Computed properties of NiAl7 (C2/m)

The starting structure is that of Al (Fm-3m), with 1/8 of the Al replaced by Ni in one ordered arrangement.

PBEsol: plane-wave DFT, gave the structure
MACE-MPA-0: machine-learned potential, relaxed for itself

Computing times, on virtual CPUs of a shared Intel Xeon (Granite Rapids) server
Method | k-points | One run
PBEsol | 12×8×12 | 3.7 min on 2 CPUs
r2SCAN | 12×8×12 | 3.9 min on 1 CPU
MACE-MPA-0 | n/a | under 1 s on 1 CPU
One run is the wall time to compute the 8-atom cell from scratch, at fixed geometry with those k-points, plus any analysis of its bands, orbitals and charges, which differs between methods.

The density of states is a broadened average over interpolated bands, and can be 20% or more from the value at the Fermi level itself. The properties listed below are for a state with no moment on Ni. A review of the runs doubts the density of states, as the k-mesh, or the interpolation on it, may be too coarse.

data_NiAl7
_symmetry_space_group_name_H-M 'C2/m'
_symmetry_Int_Tables_number 12
_cell_length_a 17.912
_cell_length_b 2.822
_cell_length_c 4.769
_cell_angle_alpha 90
_cell_angle_beta 94.37
_cell_angle_gamma 90
loop_
_atom_site_label
_atom_site_fract_x
_atom_site_fract_y
_atom_site_fract_z
Al1 0.251 0 0.2466
Al2 0.8854 0 0.114
Al3 0.6233 0 0.3755
Al4 0 0 0.5
Ni1 0 0.5 0

Property | PBEsol | MACE-MPA-0
Formation energy (eV/atom) | −0.104 | −0.095
Volume per atom (Å³) | 15.02 | 15.30
Bulk modulus (GPa) | n/a | 93
Density of states at E_F (states/eV per atom) | 0.41 | n/a

It has no band gap in PBEsol.

At 0 K, MACE-MPA-0 finds a vibration that is very soft or unstable.